Relaxed structures: TaSi2C3

Films of TaSi2C3 with (110) faces were cut to different thicknesses. Each has the bulk's composition, and bare surfaces. Indices refer to the conventional cell of the ordered crystal (Cmc21). The in-plane lattice was held at the bulk's, and all atoms relaxed.

TaSi2C3 (Cmc21), relaxed in r2SCAN+SOC:
{"group": "Cmc2_1", "cell": {"a": 9.878, "b": 5.653, "c": 4.861}, "sites": [["C", "4a", 0, 0.2885, 0.9049], ["C", "8b", 0.1852, 0.1547, 0.3836], ["Si", "8b", 0.1705, 0.1581, 0.0033], ["Ta", "4a", 0, 0.3314, 0.4463]]}

The (110) surface of TaSi2C3 (Cmc21), 4.9 Å film, relaxed in r2SCAN:
12
Lattice="4.859 0 0 0 5.692 0 0 0 16.3293" pbc="T T F"
Ta 2.325 3.805 6.45
C 4.345 3.857 6.513
C 1.833 1.94 6.796
Si 0.071 2.201 7.051
C 4.224 0.897 8.137
Si 4.816 4.823 8.075
C 1.794 4.871 8.192
Si 2.386 0.946 8.254
Si 2.501 3.567 9.278
C 4.262 3.829 9.533
C 1.916 1.912 9.816
Ta 4.755 1.964 9.88

The (110) surface of TaSi2C3 (Cmc21), 4.9 Å film, relaxed in PBEsol:
12
Lattice="4.8113 0 0 0 5.6999 0 0 0 16.3293" pbc="T T F"
Ta 2.277 3.819 6.445
C 4.321 3.894 6.45
C 1.835 1.961 6.842
Si 0.056 2.245 7.073
Si 4.758 4.841 8.036
C 4.194 0.909 8.141
C 1.789 4.868 8.189
Si 2.352 0.936 8.293
Si 2.462 3.532 9.256
C 4.24 3.816 9.487
C 1.915 1.883 9.879
Ta 4.683 1.958 9.884

The (110) surface of TaSi2C3 (Cmc21), 4.9 Å film, relaxed in r2SCAN+SOC:
12
Lattice="4.8606 0 0 0 5.6907 0 0 0 16.3293" pbc="T T F"
Ta 2.325 3.805 6.447
C 4.345 3.857 6.514
C 1.833 1.94 6.795
Si 0.071 2.2 7.047
C 4.226 0.899 8.137
Si 4.818 4.822 8.076
C 1.796 4.869 8.192
Si 2.388 0.945 8.253
Si 2.502 3.567 9.282
C 4.264 3.827 9.534
C 1.915 1.911 9.815
Ta 4.755 1.963 9.882

The (110) surface of TaSi2C3 (Cmc21), 9.8 Å film, relaxed in r2SCAN:
24
Lattice="4.859 0 0 0 5.692 0 0 0 21.2432" pbc="T T F"
Ta 2.332 3.886 6.468
C 1.859 1.993 6.691
C 4.32 3.835 6.655
Si 0.078 2.118 6.818
C 4.267 0.899 8.02
Si 2.432 1.001 8.122
Si 4.847 4.822 8.166
C 1.85 4.877 8.26
C 1.977 2.052 9.642
Ta 4.57 1.978 9.799
Si 2.421 3.898 9.775
C 4.275 4.073 9.807
Ta 2.141 0.984 11.445
C 1.846 4.581 11.436
Si 4.85 4.755 11.468
C 4.407 0.909 11.601
C 4.279 3.776 12.984
Si 0.002 1.96 13.121
Si 2.417 3.831 13.077
C 1.838 2.062 13.223
Si 2.507 0.844 14.425
C 4.289 0.968 14.552
C 1.89 4.818 14.588
Ta 4.761 4.767 14.775

The (110) surface of TaSi2C3 (Cmc21), 9.8 Å film, relaxed in PBEsol:
24
Lattice="4.8113 0 0 0 5.6999 0 0 0 21.2432" pbc="T T F"
Ta 2.281 3.91 6.471
C 4.301 3.899 6.574
C 1.863 2.012 6.699
Si 0.075 2.179 6.849
C 4.242 0.917 8.009
Si 2.404 1.001 8.135
Si 4.788 4.835 8.143
C 1.847 4.875 8.264
C 1.957 2.05 9.648
Ta 4.498 1.985 9.799
Si 2.385 3.894 9.788
C 4.242 4.083 9.788
Ta 2.092 0.981 11.444
C 1.836 4.583 11.455
Si 4.791 4.772 11.456
C 4.362 0.915 11.595
C 4.253 3.791 12.979
Si 4.809 1.965 13.108
Si 2.383 3.831 13.1
C 1.837 2.048 13.234
Si 2.48 0.786 14.394
C 4.269 0.954 14.544
C 1.896 4.767 14.669
Ta 4.686 4.755 14.772

The (110) surface of TaSi2C3 (Cmc21), 9.8 Å film, relaxed in r2SCAN+SOC:
24
Lattice="4.8606 0 0 0 5.6907 0 0 0 21.2432" pbc="T T F"
Ta 2.333 3.882 6.471
C 1.857 1.986 6.686
C 4.323 3.833 6.656
Si 0.079 2.118 6.824
C 4.267 0.898 8.022
Si 2.431 1 8.12
Si 4.849 4.82 8.166
C 1.85 4.876 8.26
C 1.976 2.051 9.641
Ta 4.573 1.977 9.799
Si 2.422 3.897 9.774
C 4.277 4.07 9.808
Ta 2.143 0.983 11.444
C 1.846 4.581 11.435
Si 4.853 4.755 11.469
C 4.407 0.909 11.602
C 4.28 3.776 12.983
Si 0.001 1.961 13.123
Si 2.419 3.831 13.077
C 1.837 2.062 13.221
Si 2.509 0.843 14.419
C 4.288 0.975 14.557
C 1.893 4.818 14.588
Ta 4.763 4.769 14.773

The (110) surface of TaSi2C3 (Cmc21), 14.7 Å film, relaxed in r2SCAN:
36
Lattice="4.859 0 0 0 5.692 0 0 0 26.157" pbc="T T F"
Ta 2.335 3.868 6.459
C 4.33 3.831 6.634
C 1.866 1.984 6.737
Si 0.085 2.123 6.868
C 4.279 0.897 8.069
Si 4.856 4.812 8.148
Si 2.441 0.984 8.159
C 1.858 4.861 8.241
C 1.985 2.023 9.696
Si 2.432 3.874 9.741
C 4.282 4.05 9.772
Ta 4.575 1.944 9.873
C 1.849 4.595 11.37
Si 0 4.727 11.416
Ta 2.15 0.977 11.527
C 4.387 0.856 11.72
C 4.273 3.728 12.875
Si 2.429 3.859 12.984
Si 0 1.987 13.173
C 1.843 2.118 13.282
C 1.958 4.99 14.437
Ta 4.579 4.869 14.63
Si 2.43 1.119 14.741
C 4.279 1.251 14.787
Ta 2.145 3.901 16.284
C 1.852 1.796 16.385
Si 0.003 1.971 16.416
C 4.415 3.823 16.462
C 4.287 0.985 17.916
Si 2.427 1.033 18.009
Si 0.011 4.862 17.998
C 1.85 4.949 18.088
Si 2.514 3.723 19.289
C 4.295 3.862 19.421
C 1.9 2.014 19.523
Ta 4.764 1.977 19.698

The (110) surface of TaSi2C3 (Cmc21), 14.7 Å film, relaxed in PBEsol:
36
Lattice="4.8113 0 0 0 5.6999 0 0 0 26.157" pbc="T T F"
Ta 2.282 3.881 6.456
C 4.311 3.881 6.552
C 1.868 1.994 6.753
Si 0.078 2.171 6.897
C 4.253 0.904 8.063
Si 4.798 4.816 8.119
Si 2.413 0.972 8.178
C 1.856 4.849 8.238
C 1.968 2.009 9.712
Si 2.399 3.862 9.744
C 4.251 4.047 9.746
Ta 4.508 1.942 9.878
C 1.843 4.6 11.368
Si 4.803 4.734 11.399
Ta 2.111 0.972 11.538
C 4.345 0.857 11.72
C 4.243 3.738 12.867
Si 2.398 3.863 12.986
Si 4.804 1.991 13.171
C 1.838 2.116 13.29
C 1.939 4.997 14.438
Ta 4.516 4.882 14.619
Si 2.397 1.12 14.758
C 4.249 1.254 14.789
Ta 2.103 3.912 16.279
C 1.845 1.807 16.411
Si 4.805 1.992 16.413
C 4.374 3.845 16.445
C 4.261 1.005 17.919
Si 2.393 1.038 18.038
Si 0.007 4.882 17.979
C 1.847 4.95 18.094
Si 2.484 3.683 19.26
C 4.274 3.86 19.404
C 1.905 1.973 19.605
Ta 4.688 1.973 19.701

The (110) surface of TaSi2C3 (Cmc21), 14.7 Å film, relaxed in r2SCAN+SOC:
36
Lattice="4.8606 0 0 0 5.6907 0 0 0 26.157" pbc="T T F"
Ta 2.336 3.866 6.462
C 4.332 3.83 6.636
C 1.864 1.979 6.732
Si 0.086 2.124 6.873
C 4.279 0.897 8.071
Si 4.859 4.811 8.149
Si 2.44 0.983 8.157
C 1.858 4.86 8.242
C 1.985 2.022 9.695
Si 2.433 3.874 9.742
C 4.284 4.048 9.774
Ta 4.578 1.945 9.874
C 1.85 4.595 11.371
Si 0.001 4.726 11.418
Ta 2.152 0.978 11.526
C 4.388 0.857 11.718
C 4.274 3.728 12.878
Si 2.43 3.859 12.984
Si 0 1.986 13.173
C 1.843 2.117 13.279
C 1.957 4.988 14.439
Ta 4.582 4.866 14.631
Si 2.431 1.118 14.739
C 4.28 1.249 14.786
Ta 2.147 3.9 16.283
C 1.853 1.796 16.383
Si 0.003 1.97 16.415
C 4.415 3.822 16.462
C 4.288 0.984 17.915
Si 2.428 1.033 18.008
Si 0.01 4.861 18
C 1.849 4.948 18.086
Si 2.517 3.721 19.284
C 4.294 3.866 19.425
C 1.902 2.014 19.521
Ta 4.767 1.979 19.695
